Computed properties of CoPtB2 (C2/m)

CoPtB2 was built from CoNiB2 (C2/m; itself made from NiB by substitution) by replacing Ni by Pt.

How was it computed?
r2SCAN: meta-GGA DFT (our DFT code), gave the structure
HSE06: hybrid DFT (our DFT code), relaxed for itself
PBEsol: plane-wave DFT (our DFT code), relaxed for itself

Computing times, on virtual CPUs of a shared AMD EPYC server
Method | k-points | One run
r2SCAN (our DFT code) | 14×14×6 | 2.9 min on 1 CPU
PBEsol (our DFT code) | 14×14×6 | 1.8 min on 1 CPU
HSE06 (our DFT code) | 11×11×5 | 2.4 min on 6 CPUs
HSEsol+SOC (our DFT code) | 11×11×5 | 6.1 min on 16 CPUs
RPA@r2SCAN (VASP) | n/a | not given
PBEsol+DMFT (w2dynamics) | 12×12×6 | not given
One run is the wall time to compute the 8-atom cell from scratch, at fixed geometry with those k-points, plus any analysis of its bands, orbitals and charges, which differs between methods. The RPA's time for a cell covers about twenty starts of its program, on the primitive cell and several k-meshes, which count as one run. DMFT's k-points and times are for primitive cells, which can have fewer atoms, and one run covers its bands and all the iterations of its loop.

A machine-learned potential finds that this structure, once disturbed, distorts and gains at least 38 meV per atom. The properties listed below are for a state with no moment on Co. HSE06 tends to make a metal's bands too wide and its moments too large, so a GGA is often nearer to measurement. The density of states is a broadened average over interpolated bands, and can be 20% or more from the value at the Fermi level itself.

Where are the atoms?
The crystal is monoclinic (C2/m). Its primitive cell in POSCAR format:
CoPtB2
1.0
3.7569 -1.5539 0.1037
3.7569 1.5539 0.1037
0.1763 0 6.3883
B Co Pt
4 2 2
Direct
0.5533 0.5533 0.3651
0.4467 0.4467 0.6349
0.5748 0.5748 0.8892
0.4252 0.4252 0.1108
0.8675 0.8675 0.8877
0.1325 0.1325 0.1123
0.8341 0.8341 0.3401
0.1659 0.1659 0.6599

What does the calculation predict?
Formation energy (eV/atom): r2SCAN gives −0.023, HSE06 gives 0.034, PBEsol gives −0.137
Volume per atom (Å³): r2SCAN gives 9.32, HSE06 gives 9.12, PBEsol gives 9.14
Bulk modulus (GPa): r2SCAN gives 230, PBEsol gives 301
Density of states within 0.4 eV of E_F (states/eV per atom): r2SCAN gives 0.33, HSE06 gives 0.24, PBEsol gives 0.40

It has no band gap in r2SCAN. It has none in HSE06 or HSEsol+SOC either. Dynamical mean-field theory (PBEsol+DMFT in w2dynamics; U = 7.3 eV and J = 0.88 eV on Co d) describes the paramagnet at 600 K. Such results depend on U and J. The paramagnet is a Fermi liquid. It has a mass enhancement of 1.3 and no large unscreened d moment.

What is known of its stability?
At 0 K, PBEsol finds no imaginary vibration at the zone centre, though the machine-learned potential PET-OMat-S finds it unstable, with imaginary vibration in a supercell of 64 atoms (down to 62i cm⁻¹). The RPA's numerical error is about 5 meV per atom in a crystal with a clear gap and 15 in one without, or at times three times that, so it doesn't resolve smaller differences. Its formation energies count from magnetic elements whose own energies can be 0.1 to 0.2 eV per atom off. In RPA@r2SCAN (VASP), at the r2SCAN geometry, this crystal's formation energy from the elements is −0.001 eV/atom.